Crystal record: Pt2AgCu4Al3 (Cm)

The starting structure is that of AlCu (C2/m), with 2/5 of the Al replaced by Pt and 1/5 of the Cu replaced by Ag in one ordered arrangement.

Method
The geometry is from PBE (420 eV cutoff) under symmetry constraints. Values from the machine-learned potential MACE-MPA-0 follow a separate relaxation.

Computing times, on virtual CPUs of a shared Intel Xeon (Granite Rapids) server
Method | k-points | One run
PBE | 8×8×8 | 1.7 min on 6 CPUs
r2SCAN | 8×8×8 | 7.4 min on 1 CPU
MACE-MPA-0 | n/a | under 1 s on 1 CPU
One run is the wall time to compute the 10-atom cell from scratch, at fixed geometry with those k-points, plus any analysis of its bands, orbitals and charges, which differs between methods.

The density of states is a broadened average over interpolated bands, and can be 20% or more from the value at the Fermi level itself.

Structure
The crystal is monoclinic (Cm). Its primitive cell in extended XYZ format, in Å:
10
Lattice="0 -4.2022 0 -6.302 2.1011 0.0018 -2.1636 2.1011 -5.6861" pbc="T T T"
Al -4.327 2.101 -4.014
Al -3.797 -2.101 -0.908
Al -5.937 0 -1.323
Cu -8.153 0 -5.33
Cu -1.527 0 -1.257
Cu -5.953 0 -3.987
Cu -1.933 -2.101 -2.596
Ag -7.433 2.101 -3.953
Pt -3.789 0 -2.505
Pt -3.712 0 -5.391

Properties
Property | Method and value
Formation energy (eV/atom) | PBE gives −0.340, MACE-MPA-0 gives −0.353
Volume per atom (Å³) | PBE gives 15.06, MACE-MPA-0 gives 15.09
Bulk modulus (GPa) | MACE-MPA-0 gives 115
Density of states at E_F (states/eV per atom) | PBE gives 0.39

It has no band gap in PBE.

Stability
At 0 K, MACE-MPA-0 finds no imaginary vibration in a supercell of 80 atoms.